Relaxed structures: MnTe2

In MnTe2, one Te atom in 16 was replaced by As, Br or Bi. All runs used one cell of 24 atoms, in which the atoms and the lattice relaxed.

As substituting for Te in MnTe2 (Pa-3), 1 in 16, spin-polarized, not the ground state, relaxed in PBEsol:
{"group": "R3", "cell": {"a": 9.054, "c": 22.351}, "sites": [["As", "3a", 0, 0, 0.8155], ["Mn", "3a", 0, 0, 0.5004], ["Mn", "3a", 0, 0, 0.9998], ["Mn", "9b", 0.0148, 0.5097, 0.4992], ["Mn", "9b", 0.166, 0.3337, 0.3334], ["Te", "3a", 0, 0, 0.1802], ["Te", "3a", 0, 0, 0.3171], ["Te", "3a", 0, 0, 0.6886], ["Te", "9b", 0.0137, 0.2541, 0.9396], ["Te", "9b", 0.0193, 0.2575, 0.4394], ["Te", "9b", 0.09, 0.6794, 0.7266], ["Te", "9b", 0.0956, 0.685, 0.2281]]}

Bi substituting for Te in MnTe2 (Pa-3), 1 in 16, spin-polarized, not the ground state, relaxed in PBEsol:
{"group": "R3", "cell": {"a": 9.297, "c": 22.383}, "sites": [["Bi", "3a", 0, 0, 0.8178], ["Mn", "3a", 0, 0, 0.4995], ["Mn", "3a", 0, 0, 0.9991], ["Mn", "9b", 0.0011, 0.5015, 0.9997], ["Mn", "9b", 0.1705, 0.3428, 0.8337], ["Te", "3a", 0, 0, 0.183], ["Te", "3a", 0, 0, 0.3201], ["Te", "3a", 0, 0, 0.6834], ["Te", "9b", 0.0141, 0.2593, 0.4403], ["Te", "9b", 0.0171, 0.259, 0.9383], ["Te", "9b", 0.0887, 0.6798, 0.226], ["Te", "9b", 0.0918, 0.6834, 0.7276]]}
